Computed properties of Fe3Cu3Sn2 (P-6m2)

This crystal was built from Mn3Sn (P63/mmc) by making a 1 + 1 superlattice of Mn and Cu (0001) planes, then replacing Mn by Fe.

Structure relaxed by PBE in the program Quantum ESPRESSO. Relaxed separately: the machine-learned potential MACE-MPA-0.

Computing times, on virtual CPUs of a shared server
Method | k-points | One run
PBE (Quantum ESPRESSO) | 8×8×8 | 3.8 min on 16 CPUs
r2SCAN (VASP) | 8×8×8 | not given
MACE-MPA-0 | n/a | under 1 s on 1 CPU
One run is the wall time to compute the 8-atom cell from scratch, at fixed geometry with those k-points, plus any analysis of its bands, orbitals and charges, which differs between methods.

The density of states is a broadened average over interpolated bands, and can be 20% or more from the value at the Fermi level itself. The spins were started parallel, and another order may lie lower.

data_Fe3Cu3Sn2
_symmetry_space_group_name_H-M 'P-6m2'
_symmetry_Int_Tables_number 187
_cell_length_a 5.465
_cell_length_b 5.465
_cell_length_c 4.423
_cell_angle_alpha 90
_cell_angle_beta 90
_cell_angle_gamma 120
loop_
_atom_site_label
_atom_site_fract_x
_atom_site_fract_y
_atom_site_fract_z
Cu1 0.5124 0.0247 0
Fe1 0.3583 0.1791 0.5
Sn1 0.3333 0.6667 0.5
Sn2 0 0 0

Property | Method and value
Formation energy (eV/atom) | PBE gives 0.093, MACE-MPA-0 gives 0.101
Spin moment per atom (μB) | PBE gives 0.89
Volume per atom (Å³) | PBE gives 14.30, MACE-MPA-0 gives 14.32
Bulk modulus (GPa) | MACE-MPA-0 gives 108
Density of states at E_F (states/eV per atom) | PBE gives 0.38

It has no band gap in PBE, and the states at the Fermi level are mainly Fe d.

At 0 K, MACE-MPA-0 finds no imaginary vibration in a supercell of 64 atoms. In PBE it is unstable against its elements.